Relaxed structures: CdO

The amount of Cr in CdO was varied, by putting it in place of one Cd atom in cells of 32, 16 and 8 atoms. In each cell the atoms and the lattice relaxed.

CdO (Fm-3m), relaxed in PBEsol+U (Quantum ESPRESSO):
{"group": "Fm-3m", "cell": {"a": 4.703}, "sites": [["Cd", "4a", 0, 0, 0], ["O", "4b", 0, 0, 0.5]]}

Cr substituting for Cd in CdO (Fm-3m), 6.25% Cr, spin-polarized, relaxed in PBEsol (GPAW):
{"group": "Im-3m", "cell": {"a": 9.339}, "sites": [["Cd", "6b", 0, 0, 0.5], ["Cd", "24h", 0, 0.2482, 0.2482], ["Cr", "2a", 0, 0, 0], ["O", "8c", 0.25, 0.25, 0.25], ["O", "12d", 0, 0.25, 0.5], ["O", "12e", 0, 0, 0.2198]]}

Cr substituting for Cd in CdO (Fm-3m), 6.25% Cr, spin-polarized, relaxed in AM05 (SIESTA):
{"group": "Im-3m", "cell": {"a": 9.332}, "sites": [["Cd", "6b", 0, 0, 0.5], ["Cd", "24h", 0, 0.2485, 0.2485], ["Cr", "2a", 0, 0, 0], ["O", "8c", 0.25, 0.25, 0.25], ["O", "12d", 0, 0.25, 0.5], ["O", "12e", 0, 0, 0.2197]]}

Cr substituting for Cd in CdO (Fm-3m), 12.5% Cr, spin-polarized, relaxed in PBEsol (GPAW):
{"group": "Fm-3m", "cell": {"a": 9.299}, "sites": [["Cd", "4b", 0, 0, 0.5], ["Cd", "24d", 0, 0.25, 0.25], ["Cr", "4a", 0, 0, 0], ["O", "8c", 0.25, 0.25, 0.25], ["O", "24e", 0, 0, 0.2238]]}

Cr substituting for Cd in CdO (Fm-3m), 12.5% Cr, spin-polarized, relaxed in AM05 (SIESTA):
{"group": "Fm-3m", "cell": {"a": 9.295}, "sites": [["Cd", "4b", 0, 0, 0.5], ["Cd", "24d", 0, 0.25, 0.25], ["Cr", "4a", 0, 0, 0], ["O", "8c", 0.25, 0.25, 0.25], ["O", "24e", 0, 0, 0.2239]]}

Cr substituting for Cd in CdO (Fm-3m), 25% Cr, spin-polarized, relaxed in PBEsol (GPAW):
{"group": "Pm-3m", "cell": {"a": 4.615}, "sites": [["Cd", "3c", 0, 0.5, 0.5], ["Cr", "1a", 0, 0, 0], ["O", "1b", 0.5, 0.5, 0.5], ["O", "3d", 0, 0, 0.5]]}

Cr substituting for Cd in CdO (Fm-3m), 25% Cr, spin-polarized, relaxed in PBEsol+U (Quantum ESPRESSO):
{"group": "Pm-3m", "cell": {"a": 4.639}, "sites": [["Cd", "3c", 0, 0.5, 0.5], ["Cr", "1a", 0, 0, 0], ["O", "1b", 0.5, 0.5, 0.5], ["O", "3d", 0, 0, 0.5]]}

Cr substituting for Cd in CdO (Fm-3m), 25% Cr, spin-polarized, relaxed in SCAN (VASP):
{"group": "Pm-3m", "cell": {"a": 4.647}, "sites": [["Cd", "3c", 0, 0.5, 0.5], ["Cr", "1a", 0, 0, 0], ["O", "1b", 0.5, 0.5, 0.5], ["O", "3d", 0, 0, 0.5]]}

Cr substituting for Cd in CdO (Fm-3m), 25% Cr, spin-polarized, relaxed in AM05 (SIESTA):
{"group": "Pm-3m", "cell": {"a": 4.619}, "sites": [["Cd", "3c", 0, 0.5, 0.5], ["Cr", "1a", 0, 0, 0], ["O", "1b", 0.5, 0.5, 0.5], ["O", "3d", 0, 0, 0.5]]}
